Relaxed structures: BaSrY2O5

Biaxial strain was applied to BaSrY2O5 in the (001) plane. Positive strain is tensile. Indices refer to the conventional cell of the ordered crystal (P-1). The atoms and the rest of the lattice relaxed, so that the only stress is the imposed one.

BaSrY2O5 (P-1), relaxed in r2SCAN (VASP):
{"group": "P-1", "cell": {"a": 6.471, "b": 6.523, "c": 8.19, "alpha": 107.24, "beta": 106.42, "gamma": 101.87}, "sites": [["Ba", "2i", 0.4638, 0.6999, 0.6731], ["O", "1d", 0.5, 0, 0], ["O", "1g", 0, 0.5, 0.5], ["O", "2i", 0.1707, 0.9221, 0.177], ["O", "2i", 0.2132, 0.0173, 0.6373], ["O", "2i", 0.2865, 0.5651, 0.2918], ["O", "2i", 0.2996, 0.4886, 0.8585], ["Sr", "2i", 0.0577, 0.8093, 0.8245], ["Y", "2i", 0.0316, 0.7582, 0.3464], ["Y", "2i", 0.4555, 0.7354, 0.1458]]}

BaSrY2O5 (P-1), relaxed in PBEsol (Quantum ESPRESSO):
{"group": "P-1", "cell": {"a": 6.431, "b": 6.488, "c": 8.133, "alpha": 107.34, "beta": 106.45, "gamma": 101.97}, "sites": [["Ba", "2i", 0.4638, 0.6995, 0.673], ["O", "1d", 0.5, 0, 0], ["O", "1g", 0, 0.5, 0.5], ["O", "2i", 0.1702, 0.9217, 0.176], ["O", "2i", 0.2115, 0.0165, 0.6386], ["O", "2i", 0.2849, 0.5652, 0.2913], ["O", "2i", 0.3014, 0.4883, 0.8578], ["Sr", "2i", 0.0581, 0.8106, 0.8242], ["Y", "2i", 0.0314, 0.7582, 0.3462], ["Y", "2i", 0.4553, 0.7354, 0.1457]]}

BaSrY2O5 (P-1), -1.5% biaxial strain in the (001) plane, relaxed in r2SCAN (VASP):
{"group": "P-1", "cell": {"a": 6.374, "b": 6.426, "c": 8.233, "alpha": 106.47, "beta": 105.92, "gamma": 101.87}, "sites": [["Ba", "2i", 0.4648, 0.7022, 0.6698], ["O", "1d", 0.5, 0, 0], ["O", "1g", 0, 0.5, 0.5], ["O", "2i", 0.169, 0.9216, 0.1761], ["O", "2i", 0.2173, 0.019, 0.6357], ["O", "2i", 0.2848, 0.5613, 0.2904], ["O", "2i", 0.2977, 0.4899, 0.8588], ["Sr", "2i", 0.0594, 0.8089, 0.8278], ["Y", "2i", 0.0306, 0.7583, 0.3484], ["Y", "2i", 0.4547, 0.7335, 0.1433]]}

BaSrY2O5 (P-1), -1.5% biaxial strain in the (001) plane, relaxed in PBEsol (Quantum ESPRESSO):
{"group": "P-1", "cell": {"a": 6.334, "b": 6.391, "c": 8.179, "alpha": 106.58, "beta": 105.97, "gamma": 101.97}, "sites": [["Ba", "2i", 0.4646, 0.7018, 0.6698], ["O", "1d", 0.5, 0, 0], ["O", "1g", 0, 0.5, 0.5], ["O", "2i", 0.1683, 0.9211, 0.1749], ["O", "2i", 0.2156, 0.0181, 0.637], ["O", "2i", 0.2831, 0.5614, 0.29], ["O", "2i", 0.2994, 0.4898, 0.8581], ["Sr", "2i", 0.0597, 0.8102, 0.8275], ["Y", "2i", 0.0304, 0.7584, 0.3483], ["Y", "2i", 0.4544, 0.7334, 0.1432]]}

BaSrY2O5 (P-1), -0.75% biaxial strain in the (001) plane, relaxed in r2SCAN (VASP):
{"group": "P-1", "cell": {"a": 6.423, "b": 6.475, "c": 8.211, "alpha": 106.85, "beta": 106.17, "gamma": 101.87}, "sites": [["Ba", "2i", 0.4643, 0.7011, 0.6715], ["O", "1d", 0.5, 0, 0], ["O", "1g", 0, 0.5, 0.5], ["O", "2i", 0.1698, 0.9219, 0.1765], ["O", "2i", 0.2152, 0.0181, 0.6365], ["O", "2i", 0.2857, 0.5632, 0.2911], ["O", "2i", 0.2987, 0.4893, 0.8586], ["Sr", "2i", 0.0585, 0.8091, 0.8261], ["Y", "2i", 0.0311, 0.7583, 0.3474], ["Y", "2i", 0.4551, 0.7345, 0.1446]]}

BaSrY2O5 (P-1), -0.75% biaxial strain in the (001) plane, relaxed in PBEsol (Quantum ESPRESSO):
{"group": "P-1", "cell": {"a": 6.383, "b": 6.44, "c": 8.155, "alpha": 106.96, "beta": 106.21, "gamma": 101.97}, "sites": [["Ba", "2i", 0.4642, 0.7007, 0.6714], ["O", "1d", 0.5, 0, 0], ["O", "1g", 0, 0.5, 0.5], ["O", "2i", 0.1692, 0.9214, 0.1755], ["O", "2i", 0.2135, 0.0172, 0.6378], ["O", "2i", 0.284, 0.5633, 0.2907], ["O", "2i", 0.3004, 0.4891, 0.8579], ["Sr", "2i", 0.0588, 0.8103, 0.8258], ["Y", "2i", 0.0309, 0.7583, 0.3473], ["Y", "2i", 0.4548, 0.7344, 0.1445]]}

BaSrY2O5 (P-1), +0.75% biaxial strain in the (001) plane, relaxed in r2SCAN (VASP):
{"group": "P-1", "cell": {"a": 6.52, "b": 6.573, "c": 8.171, "alpha": 107.64, "beta": 106.65, "gamma": 101.87}, "sites": [["Ba", "2i", 0.4633, 0.6987, 0.6746], ["O", "1d", 0.5, 0, 0], ["O", "1g", 0, 0.5, 0.5], ["O", "2i", 0.1715, 0.9224, 0.1774], ["O", "2i", 0.2113, 0.0166, 0.6381], ["O", "2i", 0.2873, 0.5671, 0.2925], ["O", "2i", 0.3005, 0.488, 0.8584], ["Sr", "2i", 0.0571, 0.8097, 0.823], ["Y", "2i", 0.0321, 0.7582, 0.3452], ["Y", "2i", 0.456, 0.7363, 0.1471]]}

BaSrY2O5 (P-1), +0.75% biaxial strain in the (001) plane, relaxed in PBEsol (Quantum ESPRESSO):
{"group": "P-1", "cell": {"a": 6.479, "b": 6.537, "c": 8.113, "alpha": 107.74, "beta": 106.68, "gamma": 101.97}, "sites": [["Ba", "2i", 0.4634, 0.6983, 0.6744], ["O", "1d", 0.5, 0, 0], ["O", "1g", 0, 0.5, 0.5], ["O", "2i", 0.1711, 0.922, 0.1765], ["O", "2i", 0.2096, 0.0158, 0.6393], ["O", "2i", 0.2857, 0.5671, 0.292], ["O", "2i", 0.3023, 0.4875, 0.8576], ["Sr", "2i", 0.0574, 0.8109, 0.8227], ["Y", "2i", 0.0319, 0.7582, 0.3451], ["Y", "2i", 0.4558, 0.7363, 0.147]]}

BaSrY2O5 (P-1), +1.5% biaxial strain in the (001) plane, relaxed in r2SCAN (VASP):
{"group": "P-1", "cell": {"a": 6.568, "b": 6.622, "c": 8.154, "alpha": 108.05, "beta": 106.88, "gamma": 101.87}, "sites": [["Ba", "2i", 0.4627, 0.6975, 0.6759], ["O", "1d", 0.5, 0, 0], ["O", "1g", 0, 0.5, 0.5], ["O", "2i", 0.1723, 0.9226, 0.1779], ["O", "2i", 0.2096, 0.016, 0.6387], ["O", "2i", 0.2881, 0.5691, 0.2931], ["O", "2i", 0.3013, 0.4873, 0.8582], ["Sr", "2i", 0.0566, 0.81, 0.8215], ["Y", "2i", 0.0326, 0.7582, 0.344], ["Y", "2i", 0.4564, 0.7371, 0.1484]]}

BaSrY2O5 (P-1), +1.5% biaxial strain in the (001) plane, relaxed in PBEsol (Quantum ESPRESSO):
{"group": "P-1", "cell": {"a": 6.527, "b": 6.586, "c": 8.095, "alpha": 108.15, "beta": 106.9, "gamma": 101.97}, "sites": [["Ba", "2i", 0.463, 0.6972, 0.6757], ["O", "1d", 0.5, 0, 0], ["O", "1g", 0, 0.5, 0.5], ["O", "2i", 0.1721, 0.9223, 0.177], ["O", "2i", 0.2079, 0.0152, 0.64], ["O", "2i", 0.2865, 0.5692, 0.2926], ["O", "2i", 0.3031, 0.4867, 0.8574], ["Sr", "2i", 0.0569, 0.8112, 0.8213], ["Y", "2i", 0.0324, 0.7582, 0.3438], ["Y", "2i", 0.4563, 0.7371, 0.1483]]}

BaSrY2O5 (P-1), +1.5% biaxial strain in the (001) plane, other dimensions held, relaxed in r2SCAN (VASP):
{"group": "P-1", "cell": {"a": 6.568, "b": 6.622, "c": 8.217, "alpha": 107.45, "beta": 106.62, "gamma": 101.87}, "sites": [["Ba", "2i", 0.4625, 0.6987, 0.6754], ["O", "1d", 0.5, 0, 0], ["O", "1g", 0, 0.5, 0.5], ["O", "2i", 0.1718, 0.9228, 0.178], ["O", "2i", 0.2109, 0.0165, 0.6382], ["O", "2i", 0.2895, 0.5696, 0.2939], ["O", "2i", 0.2994, 0.4873, 0.8592], ["Sr", "2i", 0.0569, 0.8097, 0.8231], ["Y", "2i", 0.0323, 0.7585, 0.3452], ["Y", "2i", 0.457, 0.7364, 0.1473]]}

BaSrY2O5 (P-1), +1.5% biaxial strain in the (001) plane, other dimensions held, relaxed in PBEsol (Quantum ESPRESSO):
{"group": "P-1", "cell": {"a": 6.527, "b": 6.586, "c": 8.159, "alpha": 107.55, "beta": 106.65, "gamma": 101.97}, "sites": [["Ba", "2i", 0.4626, 0.6983, 0.6753], ["O", "1d", 0.5, 0, 0], ["O", "1g", 0, 0.5, 0.5], ["O", "2i", 0.1715, 0.9226, 0.1771], ["O", "2i", 0.2092, 0.0157, 0.6394], ["O", "2i", 0.2881, 0.5699, 0.2936], ["O", "2i", 0.3012, 0.4867, 0.8585], ["Sr", "2i", 0.0573, 0.8112, 0.8228], ["Y", "2i", 0.0322, 0.7584, 0.3451], ["Y", "2i", 0.4569, 0.7364, 0.1472]]}
